Relaxed structures: CsPb2Br5

In CsPb2Br5, every Br atom was replaced by Cl or I. Each began in the structure of CsPb2Br5, and the atoms and the lattice relaxed within its symmetry.

CsPb2Cl5 (I4/mcm), relaxed in LDA (VASP):
{"group": "I4/mcm", "cell": {"a": 7.909, "c": 14.086}, "sites": [["Cl", "4c", 0, 0, 0], ["Cl", "16l", 0.1515, 0.3485, 0.3709], ["Cs", "4a", 0, 0, 0.25], ["Pb", "8h", 0.1621, 0.3379, 0]]}

CsPb2I5 (I4/mcm), relaxed in LDA (VASP):
{"group": "I4/mcm", "cell": {"a": 8.804, "c": 15.334}, "sites": [["Cs", "4a", 0, 0, 0.25], ["I", "4c", 0, 0, 0], ["I", "16l", 0.1514, 0.3486, 0.3645], ["Pb", "8h", 0.1601, 0.3399, 0]]}

CsPb2Cl5 (I4/mcm), held on the lattice of CsPb2Br5, relaxed in LDA (VASP):
{"group": "I4/mcm", "cell": {"a": 8.267, "c": 14.544}, "sites": [["Cl", "4c", 0, 0, 0], ["Cl", "16l", 0.152, 0.348, 0.3782], ["Cs", "4a", 0, 0, 0.25], ["Pb", "8h", 0.1681, 0.3319, 0]]}
